Ru3ZnN (Pm-3m)

Ru3ZnN was built from Ir3CdN (Pm-3m; itself made from Co3CdN by substitution) by replacing Cd by Zn, then replacing Ir by Ru.

The geometry is from PBE (VASP, 520 eV cutoff) under symmetry constraints. Single-point runs followed with r2SCAN (VASP). Values from the machine-learned potential PET-OMat-S follow a separate relaxation.

Computing times, on virtual CPUs of a shared server
Method | k-points | Work | Runs | Total CPU time
PBE (VASP) | 9×9×9 | 6 cells of 5 atoms, relaxed | 30 | 38 min
r2SCAN (VASP) | 9×9×9 | 6 cells of 5 atoms, fixed geometry | 6 | 59 min
PET-OMat-S | n/a | 6 cells of 5 atoms, relaxed, some with phonons and elastic constants | 61 | 0.4 min
This crystal was computed as one of a series. A total includes any relaxation, mostly from another method's geometry, and further runs for band edges, spin states, other properties or references, whose cells and meshes can differ.

The density of states is a broadened average over interpolated bands, and can be 20% or more from the value at the Fermi level itself.

The crystal is cubic (Pm-3m). Its primitive cell in extended XYZ format, in Å:
5
Lattice="4.0043 0 0 0 4.0043 0 0 0 4.0043" pbc="T T T"
N 2.002 2.002 2.002
Zn 0 0 0
Ru 2.002 2.002 0
Ru 2.002 0 2.002
Ru 0 2.002 2.002

At 0 K, PET-OMat-S finds no imaginary vibration in a supercell of 40 atoms. In PBE it is unstable against its elements.

Property | Method and value
Formation energy (eV/atom) | PBE gives 0.140, PET-OMat-S gives 0.118
Volume per atom (Å³) | PBE gives 12.84, PET-OMat-S gives 12.82
Bulk modulus (GPa) | PET-OMat-S gives 239
Density of states at E_F (states/eV per atom) | PBE gives 0.95, r2SCAN gives 0.82

It has no band gap in PBE, and the states at the Fermi level are mainly Ru d.